Relaxed structures: Sc4InAl

In Sc4InAl, a fraction x of the Al atoms was replaced by Ga. Every composition used one cell of 12 atoms with 2 of these sites, and the atoms and the lattice relaxed.

Sc4InAl (Amm2), relaxed in r2SCAN:
{"group": "Amm2", "cell": {"a": 6.24, "b": 4.96, "c": 8.596}, "sites": [["Al", "2a", 0, 0, 0.6668], ["In", "2b", 0.5, 0, 0.9999], ["Sc", "2a", 0, 0, 0], ["Sc", "2b", 0.5, 0, 0.6666], ["Sc", "4c", 0.2435, 0, 0.3333]]}

Sc4InAl (Amm2), relaxed in PBEsol:
{"group": "Amm2", "cell": {"a": 6.158, "b": 4.919, "c": 8.522}, "sites": [["Al", "2a", 0, 0, 0.6667], ["In", "2b", 0.5, 0, 0.9999], ["Sc", "2a", 0, 0, 0], ["Sc", "2b", 0.5, 0, 0.6666], ["Sc", "4c", 0.2442, 0, 0.3333]]}

Sc4InAl (Amm2), relaxed in HSE06:
{"group": "Amm2", "cell": {"a": 6.26, "b": 4.96, "c": 8.6}, "sites": [["Al", "2a", 0, 0, 0.6669], ["In", "2b", 0.5, 0, 0.9998], ["Sc", "2a", 0, 0, 0.0001], ["Sc", "2b", 0.5, 0, 0.6666], ["Sc", "4c", 0.243, 0, 0.3333]]}

Sc8In2AlGa (Imm2), relaxed in PBEsol:
{"group": "Imm2", "cell": {"a": 4.902, "b": 12.283, "c": 8.486}, "sites": [["Al", "2b", 0, 0.5, 0.6681], ["Ga", "2a", 0, 0, 0.664], ["In", "4d", 0, 0.2509, 0.0002], ["Sc", "2a", 0, 0, 0.9924], ["Sc", "2b", 0, 0.5, 0.0065], ["Sc", "4d", 0, 0.1211, 0.3272], ["Sc", "4d", 0, 0.244, 0.6669], ["Sc", "4d", 0, 0.376, 0.3402]]}

Sc8In2AlGa (Imm2), relaxed in HSE06:
{"group": "Imm2", "cell": {"a": 4.952, "b": 12.493, "c": 8.559}, "sites": [["Al", "2b", 0, 0.5, 0.6675], ["Ga", "2a", 0, 0, 0.6629], ["In", "4d", 0, 0.2509, 0.0007], ["Sc", "2a", 0, 0, 0.9916], ["Sc", "2b", 0, 0.5, 0.0064], ["Sc", "4d", 0, 0.1199, 0.3247], ["Sc", "4d", 0, 0.2425, 0.6671], ["Sc", "4d", 0, 0.3758, 0.3433]]}

Sc4InGa (Amm2), relaxed in r2SCAN:
{"group": "Amm2", "cell": {"a": 6.206, "b": 4.924, "c": 8.535}, "sites": [["Ga", "2a", 0, 0, 0.6668], ["In", "2b", 0.5, 0, 0.9999], ["Sc", "2a", 0, 0, 0.0001], ["Sc", "2b", 0.5, 0, 0.6666], ["Sc", "4c", 0.2457, 0, 0.3333]]}

Sc4InGa (Amm2), relaxed in PBEsol:
{"group": "Amm2", "cell": {"a": 6.121, "b": 4.881, "c": 8.459}, "sites": [["Ga", "2a", 0, 0, 0.6668], ["In", "2b", 0.5, 0, 0.9999], ["Sc", "2a", 0, 0, 0], ["Sc", "2b", 0.5, 0, 0.6666], ["Sc", "4c", 0.2457, 0, 0.3333]]}

Sc4InGa (Amm2), relaxed in HSE06:
{"group": "Amm2", "cell": {"a": 6.226, "b": 4.93, "c": 8.553}, "sites": [["Ga", "2a", 0, 0, 0.6671], ["In", "2b", 0.5, 0, 0.9997], ["Sc", "2a", 0, 0, 0.0001], ["Sc", "2b", 0.5, 0, 0.6666], ["Sc", "4c", 0.2458, 0, 0.3333]]}
